Relaxed structures: Cd3ZnS4

One point defect at a time was put into Cd3ZnS4: S vacancy (site 6 of 8); S interstitial; Cu interstitial. The perfect cell has 32 atoms. Its lattice was held, and the atoms relaxed.

A neutral S vacancy (site 6 of 8) in Cd3ZnS4 (Pm), 32-atom cell, relaxed in r2SCAN:
31
Lattice="0 -8.0968 0 -7.0625 -4.0484 -0.0254 2.3062 4.0484 -13.3166" pbc="T T T"
Cd -4.737 -8.079 -13.269
Cd -1.269 -6.065 -13.291
Cd -4.667 -4.169 -13.297
Cd -1.22 -2.08 -13.314
S -1.373 -1.995 -10.751
S -4.655 -8.062 -10.722
S -1.373 -6.041 -10.735
S -4.653 -4.029 -10.713
Zn -3.605 -6.054 -9.922
Cd -0.04 -4.014 -9.913
Zn -3.602 -1.968 -9.925
Cd -0.062 0.029 -9.862
S -3.714 -6.041 -7.572
S -3.697 -1.875 -7.542
S 0.061 -3.989 -7.38
S -0.028 0.066 -7.294
Cd -2.437 -3.961 -6.809
Zn 1.15 -6.031 -6.653
Zn 1.124 -1.95 -6.723
Cd -2.472 -7.973 -6.259
S -5.796 -6.055 -4.392
S -5.977 -9.965 -4.343
S -2.423 -4.112 -4.254
Cd -4.188 -8.035 -3.721
Cd -1.48 -6.474 -3.656
Cd -4.822 -3.898 -3.426
Cd -0.829 -2.564 -3.199
S -4.66 -8.118 -1.101
S -1.19 -6.136 -1.014
S -4.71 -4.07 -0.901
S -1.149 -2.083 -0.78

A neutral S vacancy (site 6 of 8) in Cd3ZnS4 (Pm), 32-atom cell, relaxed in PBEsol:
31
Lattice="0 -8.037 0 -7.0009 -4.0185 -0.0211 2.2938 4.0185 -13.1979" pbc="T T T"
Cd -1.251 -6.022 -13.171
Cd -4.621 -4.135 -13.189
Cd -1.199 -2.067 -13.193
Cd -4.686 -8.018 -13.146
S -1.348 -1.982 -10.657
S -4.61 -8.004 -10.623
S -1.349 -5.999 -10.639
S -4.606 -4.001 -10.621
Zn -3.567 -6.011 -9.834
Cd -0.034 -3.987 -9.825
Zn -3.564 -1.959 -9.835
Cd -0.052 0.027 -9.777
S -3.673 -5.997 -7.495
S -3.652 -1.858 -7.465
S 0.064 -3.964 -7.313
S -0.03 0.065 -7.228
Cd -2.411 -3.931 -6.742
Zn 1.115 -1.936 -6.664
Zn 1.146 -5.992 -6.594
Cd -2.446 -7.91 -6.193
S -5.922 -9.893 -4.293
S -5.742 -6.013 -4.344
S -2.399 -4.088 -4.212
Cd -4.157 -7.976 -3.68
Cd -1.463 -6.425 -3.62
Cd -4.777 -3.874 -3.393
Cd -0.844 -2.508 -3.18
S -4.615 -8.059 -1.089
S -1.179 -6.093 -1.008
S -4.666 -4.042 -0.889
S -1.14 -2.062 -0.771

A neutral S interstitial in Cd3ZnS4 (Pm), 32-atom cell, relaxed in r2SCAN:
33
Lattice="0 -8.0968 0 -7.0625 -4.0484 -0.0254 2.3062 4.0484 -13.3166" pbc="T T T"
Cd -1.275 -2.048 -13.262
Cd -4.77 -7.986 -13.205
Cd -1.323 -6.094 -13.221
S -5.03 -3.193 -11.117
S -5.074 -5.297 -10.966
S -4.571 -8.238 -10.683
S -1.348 -6.175 -10.679
S -1.385 -2.248 -10.727
Cd 0.07 -4.191 -9.908
Zn -3.496 -2.06 -9.878
Zn -3.453 -6.332 -9.801
Cd -0.2 -0.194 -9.844
S -3.629 -2.139 -7.583
S -3.609 -6.17 -7.523
S 0.169 -4.13 -7.376
S 0.169 -0.091 -7.371
Cd -2.314 -0.119 -6.765
Zn -5.826 -6.163 -6.719
Cd -2.297 -4.141 -6.737
Zn -5.836 -2.101 -6.731
S -5.88 -10.188 -4.401
S -5.878 -6.118 -4.386
S -2.391 -8.098 -4.281
S -2.353 -4.063 -4.228
Cd -4.741 -8.16 -3.433
Cd -1.152 -6.113 -3.407
Cd -4.724 -4.099 -3.403
Cd -1.162 -2.001 -3.445
S -4.761 -8.112 -0.915
S -1.236 -6.022 -0.901
S -4.759 -4.071 -0.878
S -1.33 -1.79 -0.947
Cd -0.101 -3.857 -0.291

A neutral S interstitial in Cd3ZnS4 (Pm), 32-atom cell, relaxed in PBEsol:
33
Lattice="0 -8.037 0 -7.0009 -4.0185 -0.0211 2.2938 4.0185 -13.1979" pbc="T T T"
Cd -4.715 -7.921 -13.091
Cd -1.296 -6.058 -13.1
Cd -1.235 -2.028 -13.148
S -5.004 -3.172 -11.028
S -5.05 -5.291 -10.874
S -4.544 -8.184 -10.594
S -1.323 -6.144 -10.584
S -1.368 -2.236 -10.639
Cd 0.06 -4.165 -9.822
Zn -3.467 -2.059 -9.795
Zn -3.418 -6.287 -9.713
Cd -0.192 -0.207 -9.743
S -3.592 -2.121 -7.512
S -3.571 -6.124 -7.448
S 0.165 -4.099 -7.312
S 0.17 -0.09 -7.294
Zn -5.774 -6.12 -6.653
Cd -2.277 -4.109 -6.673
Zn -5.784 -2.082 -6.666
Cd -2.292 -0.117 -6.702
S -5.828 -10.108 -4.349
S -5.825 -6.074 -4.335
S -2.366 -8.031 -4.237
S -2.333 -4.033 -4.186
Cd -4.695 -8.098 -3.395
Cd -1.14 -6.062 -3.365
Cd -4.684 -4.066 -3.369
Cd -1.153 -1.985 -3.419
S -4.696 -8.051 -0.9
S -1.201 -5.955 -0.881
S -4.711 -4.045 -0.867
S -1.318 -1.762 -0.943
Cd -0.074 -3.797 -0.294

A neutral Cu interstitial in Cd3ZnS4 (Pm), 32-atom cell, relaxed in r2SCAN:
33
Lattice="0 -8.0968 0 -7.0625 -4.0484 -0.0254 2.3062 4.0484 -13.3166" pbc="T T T"
Cd -1.221 -1.901 -13.303
Cd -1.221 2.005 -13.303
Cd -4.751 -8.045 -13.183
Cd 2.246 0.052 -13.233
Cu -2.334 -3.996 -11.689
S -4.637 -8.045 -10.661
S -1.395 -5.994 -10.7
S -4.578 -3.996 -10.683
S -1.395 -1.999 -10.7
Zn -3.622 -6.062 -9.862
Zn -3.622 -1.931 -9.862
Cd -0.003 0.052 -9.893
Cd 0.019 -3.996 -9.828
S -3.702 -6.025 -7.554
S -3.702 -1.968 -7.554
S 0.096 0.052 -7.354
S 0.086 -3.996 -7.326
Cd -2.381 -8.045 -6.72
Zn 1.156 -6.025 -6.674
Cd -2.4 -3.996 -6.723
Zn 1.156 -1.968 -6.674
S -5.901 -10.066 -4.369
S -5.901 -6.023 -4.369
S -2.37 -8.045 -4.195
S -2.366 -3.996 -4.2
Cd -4.748 -8.045 -3.422
Cd -4.748 -3.996 -3.438
Cd -1.154 -6.021 -3.348
Cd -1.154 -1.972 -3.348
S -4.769 -3.996 -0.903
S -4.731 -8.045 -0.835
S -1.174 -6.041 -0.802
S -1.174 -1.951 -0.802

A neutral Cu interstitial in Cd3ZnS4 (Pm), 32-atom cell, relaxed in PBEsol:
33
Lattice="0 -8.037 0 -7.0009 -4.0185 -0.0211 2.2938 4.0185 -13.1979" pbc="T T T"
Cd -1.203 -1.891 -13.181
Cd -1.203 1.995 -13.181
Cd -4.704 -7.985 -13.061
Cd 2.246 0.052 -13.115
Cu -2.308 -3.967 -11.589
S -4.599 -7.985 -10.562
S -1.374 -5.955 -10.607
S -4.531 -3.967 -10.584
S -1.374 -1.979 -10.607
Zn -3.584 -6.016 -9.776
Zn -3.584 -1.918 -9.776
Cd 0.006 0.052 -9.807
Cd 0.013 -3.967 -9.747
S -3.66 -5.981 -7.478
S -3.66 -1.953 -7.478
S 0.086 -3.967 -7.262
S 0.097 0.052 -7.291
Cd -2.354 -7.985 -6.657
Cd -2.375 -3.967 -6.658
Zn 1.149 -5.98 -6.617
Zn 1.149 -1.954 -6.617
S -5.85 -9.994 -4.32
S -5.85 -5.977 -4.32
S -2.343 -7.985 -4.154
S -2.345 -3.967 -4.157
Cd -4.704 -7.985 -3.398
Cd -4.707 -3.967 -3.396
Cd -1.145 -5.974 -3.311
Cd -1.145 -1.959 -3.311
S -4.726 -3.967 -0.886
S -4.684 -7.985 -0.836
S -1.161 -5.994 -0.791
S -1.161 -1.94 -0.791
